Relaxed structures from a DFT study of C on N's site in AlN (P63mc); neutral

They can include metastable forms, forms that only their symmetry keeps from distorting, and reference structures, such as a clean host or a free molecule. Many lattices were held, and may come from another functional.

A supercell with the defect (36 Al, 1 C and 35 N atoms, net moment 1 μB), relaxed in r2SCAN:
72
Lattice="9.3154 0 0 4.6577 8.0673 0 0 0 9.952" pbc="T T T"
Al 3.092 1.798 0.023
Al 6.193 1.795 0.006
Al 4.656 4.484 0.015
Al 7.754 4.498 0.006
Al 10.868 4.492 0.001
Al 6.2 7.182 0.022
Al 9.31 7.175 0.009
Al 12.413 7.168 0.001
N 3.128 1.788 1.917
N 6.199 1.785 1.902
N 4.669 4.477 1.91
N 7.765 4.498 1.902
N 10.897 4.51 1.895
N 12.412 7.134 1.895
N 6.228 7.156 1.917
N 9.319 7.17 1.91
C 9.34 1.779 1.958
Al 7.725 0.839 2.474
Al 4.663 0.893 2.502
Al 3.113 3.582 2.495
Al 6.224 3.579 2.491
Al 9.348 3.649 2.473
Al 4.665 6.272 2.495
Al 7.769 6.274 2.502
Al 10.87 6.275 2.497
Al 1.608 0.866 2.558
N 1.583 0.88 4.447
N 4.664 0.894 4.4
N 7.762 0.889 4.388
N 3.111 3.582 4.396
N 6.216 3.584 4.391
N 9.322 3.591 4.387
N 4.665 6.273 4.396
N 7.769 6.272 4.4
N 10.871 6.274 4.396
Al 3.12 1.794 5.004
Al 6.213 1.794 4.979
Al 9.325 1.788 4.957
Al 4.663 4.48 4.982
Al 7.764 4.481 4.979
Al 10.879 4.482 4.982
Al 6.218 7.159 5.004
Al 9.319 7.17 4.988
Al 12.427 7.164 4.982
N 3.104 1.797 6.899
N 6.203 1.796 6.876
N 9.308 1.799 6.872
N 4.657 4.484 6.883
N 7.758 4.488 6.876
N 10.871 4.485 6.878
N 6.207 7.172 6.899
N 9.313 7.174 6.884
N 12.421 7.169 6.878
Al 1.542 0.904 7.468
Al 4.654 0.898 7.477
Al 7.754 0.897 7.452
Al 3.106 3.589 7.478
Al 6.209 3.588 7.471
Al 9.312 3.596 7.452
Al 4.656 6.274 7.478
Al 7.761 6.279 7.477
Al 10.865 6.278 7.467
N 7.734 0.893 9.347
N 9.306 3.615 9.347
N 1.523 0.915 9.387
N 4.642 0.899 9.372
N 3.102 3.589 9.375
N 6.207 3.589 9.37
N 4.654 6.278 9.375
N 7.753 6.289 9.372
N 10.86 6.281 9.36
Al 9.259 1.827 9.906

A supercell with the defect (96 Al, 1 C and 95 N atoms, net moment 1 μB), relaxed in r2SCAN:
192
Lattice="12.4205 0 0 6.2102 10.7565 0 0 0 14.928" pbc="T T T"
Al 3.1 1.797 0.025
Al 6.203 1.793 0.008
Al 9.298 1.793 0.006
Al 4.657 4.483 0.011
Al 7.76 4.483 0.01
Al 10.858 4.497 0.006
Al 13.977 4.493 0.004
Al 6.209 7.171 0.011
Al 9.312 7.177 0.008
Al 12.419 7.175 0.007
Al 15.524 7.172 0.006
Al 7.757 9.863 0.025
Al 10.864 9.862 0.011
Al 13.969 9.86 0.007
Al 17.07 9.851 0.004
N 3.138 1.787 1.918
N 6.213 1.792 1.906
N 9.29 1.784 1.901
N 4.663 4.48 1.909
N 7.767 4.478 1.908
N 10.862 4.507 1.901
N 14.002 4.519 1.897
N 6.214 7.166 1.909
N 9.317 7.168 1.906
N 12.422 7.174 1.907
N 15.529 7.168 1.904
N 7.784 9.834 1.918
N 17.06 9.815 1.897
N 10.872 9.857 1.911
N 13.971 9.856 1.907
C 12.443 1.779 1.973
Al 10.82 0.84 2.472
Al 1.614 0.861 2.547
Al 4.675 0.893 2.504
Al 7.753 0.892 2.498
Al 3.109 3.583 2.497
Al 6.215 3.584 2.496
Al 9.325 3.58 2.491
Al 12.445 3.655 2.472
Al 4.661 6.273 2.495
Al 7.767 6.271 2.496
Al 10.867 6.286 2.498
Al 13.982 6.29 2.498
Al 15.517 8.948 2.498
Al 6.215 8.962 2.497
Al 9.327 8.951 2.504
Al 12.422 8.963 2.499
N 1.585 0.878 4.44
N 4.67 0.893 4.403
N 7.766 0.893 4.397
N 10.867 0.888 4.386
N 3.111 3.582 4.398
N 6.215 3.583 4.396
N 9.321 3.583 4.391
N 12.428 3.592 4.386
N 4.661 6.273 4.396
N 7.768 6.273 4.396
N 10.873 6.274 4.397
N 13.977 6.276 4.397
N 6.216 8.961 4.398
N 9.325 8.956 4.403
N 12.425 8.962 4.398
N 15.527 8.96 4.397
Al 3.123 1.792 5.001
Al 6.217 1.792 4.989
Al 9.318 1.792 4.98
Al 12.432 1.786 4.955
Al 4.662 4.481 4.984
Al 7.767 4.479 4.982
Al 10.87 4.48 4.98
Al 13.982 4.482 4.984
Al 6.214 7.167 4.984
Al 9.32 7.166 4.989
Al 12.424 7.17 4.987
Al 15.53 7.169 4.988
Al 7.772 9.845 5.001
Al 10.873 9.857 4.991
Al 13.976 9.858 4.987
Al 17.083 9.852 4.984
N 3.113 1.794 6.895
N 6.213 1.792 6.887
N 9.318 1.79 6.88
N 12.422 1.791 6.868
N 4.66 4.481 6.884
N 7.765 4.48 6.882
N 10.871 4.48 6.88
N 13.976 4.48 6.883
N 6.212 7.168 6.884
N 9.317 7.168 6.887
N 12.422 7.17 6.885
N 15.528 7.169 6.885
N 7.765 9.852 6.895
N 10.87 9.858 6.889
N 13.974 9.858 6.885
N 17.08 9.858 6.883
Al 1.554 0.896 7.466
Al 4.662 0.895 7.479
Al 7.766 0.895 7.472
Al 10.873 0.897 7.467
Al 3.109 3.586 7.476
Al 6.213 3.585 7.473
Al 9.318 3.584 7.468
Al 12.423 3.581 7.467
Al 4.66 6.273 7.473
Al 7.764 6.273 7.473
Al 10.87 6.272 7.472
Al 13.975 6.274 7.472
Al 6.212 8.96 7.476
Al 9.319 8.96 7.479
Al 12.423 8.963 7.474
Al 15.527 8.963 7.472
N 1.55 0.898 9.369
N 4.658 0.897 9.376
N 7.762 0.897 9.37
N 10.868 0.897 9.369
N 3.106 3.587 9.374
N 6.21 3.586 9.372
N 9.315 3.587 9.367
N 12.42 3.586 9.369
N 4.659 6.275 9.372
N 7.763 6.275 9.372
N 10.868 6.276 9.37
N 13.973 6.276 9.37
N 6.21 8.963 9.374
N 9.316 8.965 9.376
N 12.42 8.965 9.372
N 15.526 8.964 9.37
Al 3.102 1.793 9.961
Al 6.209 1.794 9.961
Al 9.313 1.794 9.955
Al 12.419 1.793 9.958
Al 4.658 4.482 9.962
Al 7.762 4.482 9.96
Al 10.866 4.483 9.955
Al 13.973 4.483 9.957
Al 6.21 7.171 9.962
Al 9.314 7.171 9.961
Al 12.42 7.172 9.958
Al 15.526 7.171 9.958
Al 7.762 9.862 9.961
Al 10.868 9.86 9.963
Al 13.972 9.86 9.958
Al 17.077 9.859 9.957
N 3.097 1.793 11.863
N 6.204 1.794 11.859
N 9.307 1.795 11.853
N 12.412 1.797 11.862
N 4.655 4.482 11.861
N 7.759 4.483 11.859
N 10.861 4.487 11.853
N 13.972 4.485 11.855
N 6.208 7.172 11.861
N 9.311 7.175 11.859
N 12.418 7.173 11.856
N 15.525 7.171 11.856
N 7.758 9.866 11.863
N 10.864 9.861 11.861
N 13.969 9.861 11.856
N 17.075 9.858 11.855
Al 7.756 0.897 12.445
Al 10.855 0.894 12.434
Al 6.208 3.587 12.45
Al 9.312 3.588 12.446
Al 12.416 3.598 12.434
Al 4.656 6.276 12.449
Al 7.761 6.276 12.45
Al 10.864 6.28 12.445
Al 13.971 6.279 12.444
Al 12.417 8.966 12.448
Al 15.521 8.963 12.444
Al 1.544 0.901 12.452
Al 4.652 0.898 12.451
Al 3.103 3.587 12.45
Al 6.208 8.965 12.45
Al 9.312 8.968 12.451
N 4.648 0.899 14.348
N 7.752 0.895 14.342
N 10.843 0.891 14.332
N 3.103 3.586 14.349
N 6.209 3.586 14.348
N 9.313 3.587 14.345
N 12.414 3.61 14.332
N 4.657 6.276 14.347
N 7.762 6.276 14.348
N 10.864 6.285 14.342
N 13.971 6.282 14.34
N 6.209 8.966 14.349
N 9.309 8.972 14.348
N 12.416 8.967 14.346
N 15.519 8.963 14.34
N 1.531 0.91 14.367
Al 12.373 1.82 14.886

A supercell with the defect (36 Al, 1 C and 35 N atoms, net moment 1 μB), relaxed in HSE06 with r2SCAN's correction to the forces for the k-mesh:
72
Lattice="9.3133 0 0 4.6567 8.0656 0 0 0 9.9491" pbc="T T T"
Al 3.123 1.792 0.005
Al 6.23 1.797 0.025
Al 4.66 4.482 0.015
Al 10.876 4.498 0.002
Al 9.321 7.174 0.01
Al 12.433 7.186 0.024
N 3.107 1.776 1.903
N 6.19 1.782 1.921
C 9.284 1.767 1.931
N 4.641 4.469 1.911
N 7.727 4.504 1.892
N 10.857 4.488 1.9
N 6.214 7.124 1.894
N 9.308 7.164 1.91
N 12.401 7.156 1.921
Al 1.586 0.826 2.481
Al 4.652 0.89 2.502
Al 3.089 3.573 2.491
Al 6.199 3.578 2.496
Al 9.273 3.647 2.469
Al 4.648 6.266 2.496
Al 7.76 6.271 2.496
Al 10.86 6.27 2.501
Al 7.709 0.866 2.583
N 1.557 0.886 4.389
N 4.653 0.893 4.4
N 3.102 3.581 4.389
N 6.206 3.58 4.396
N 9.309 3.587 4.379
N 4.652 6.271 4.397
N 7.762 6.271 4.394
N 10.862 6.27 4.399
N 7.731 0.878 4.461
Al 3.103 1.79 4.978
Al 6.192 1.792 5.009
Al 9.305 1.784 4.957
Al 4.652 4.477 4.982
Al 7.751 4.477 4.98
Al 10.864 4.476 4.975
Al 6.204 7.158 4.984
Al 9.311 7.166 4.987
Al 12.411 7.153 5.008
N 3.113 1.792 6.874
N 6.209 1.794 6.901
N 9.322 1.796 6.869
N 4.657 4.479 6.882
N 7.756 4.48 6.874
N 10.872 4.485 6.871
N 6.208 7.162 6.877
N 9.316 7.169 6.883
N 12.421 7.166 6.901
Al 1.565 0.894 7.447
Al 9.319 3.597 7.445
Al 4.662 0.896 7.479
Al 7.774 0.903 7.467
Al 3.107 3.585 7.468
Al 6.21 3.587 7.477
Al 4.66 6.271 7.478
Al 7.766 6.275 7.465
Al 10.87 6.276 7.477
N 1.59 0.893 9.336
N 9.329 3.625 9.333
N 4.681 0.902 9.374
N 7.8 0.92 9.384
N 3.112 3.589 9.368
N 6.216 3.59 9.374
N 4.665 6.278 9.375
N 7.773 6.282 9.359
N 10.882 6.292 9.373
Al 9.383 1.838 9.895
Al 7.764 4.491 9.945
Al 6.218 7.169 9.947

A supercell with the defect (36 Al, 1 C and 35 N atoms, net moment 1 μB), relaxed in PBEsol with r2SCAN's correction to the forces for the k-mesh:
72
Lattice="9.3391 0 0 4.6695 8.0879 0 0 0 9.9644" pbc="T T T"
Al 3.106 1.801 0.02
Al 6.212 1.798 0.008
Al 4.669 4.494 0.016
Al 7.775 4.506 0.008
Al 10.898 4.501 0.005
Al 6.22 7.194 0.02
Al 9.337 7.191 0.009
Al 12.447 7.184 0.005
N 3.138 1.789 1.917
N 6.205 1.788 1.906
N 4.675 4.486 1.915
N 7.777 4.51 1.906
N 10.918 4.517 1.902
N 6.242 7.166 1.917
N 9.34 7.184 1.914
N 12.439 7.152 1.902
C 9.357 1.783 1.976
Al 1.611 0.867 2.54
Al 4.674 0.893 2.505
Al 7.741 0.85 2.477
Al 3.117 3.589 2.496
Al 6.237 3.588 2.493
Al 9.36 3.654 2.477
Al 4.676 6.289 2.496
Al 7.789 6.289 2.505
Al 10.897 6.289 2.501
N 1.589 0.884 4.444
N 4.679 0.897 4.408
N 7.783 0.893 4.4
N 3.121 3.592 4.403
N 6.234 3.594 4.398
N 9.348 3.604 4.4
N 4.679 6.291 4.403
N 7.792 6.289 4.408
N 10.902 6.291 4.404
Al 3.128 1.798 5.005
Al 6.228 1.799 4.986
Al 9.35 1.792 4.957
Al 4.674 4.491 4.986
Al 7.782 4.492 4.986
Al 10.907 4.493 4.988
Al 6.234 7.177 5.005
Al 9.344 7.187 4.994
Al 12.459 7.18 4.988
N 3.111 1.797 6.906
N 6.219 1.797 6.889
N 9.331 1.798 6.878
N 4.667 4.491 6.892
N 7.776 4.494 6.889
N 10.896 4.491 6.889
N 6.221 7.185 6.906
N 9.335 7.187 6.893
N 12.451 7.184 6.889
Al 1.548 0.903 7.473
Al 4.668 0.897 7.485
Al 7.777 0.898 7.462
Al 3.115 3.596 7.487
Al 6.225 3.595 7.481
Al 9.337 3.599 7.462
Al 4.669 6.288 7.487
Al 7.783 6.292 7.485
Al 10.893 6.292 7.477
N 1.539 0.913 9.395
N 4.661 0.901 9.383
N 7.763 0.896 9.366
N 3.114 3.599 9.388
N 6.227 3.598 9.384
N 9.335 3.618 9.366
N 4.67 6.294 9.388
N 7.78 6.303 9.383
N 10.893 6.296 9.375
Al 9.298 1.821 9.93
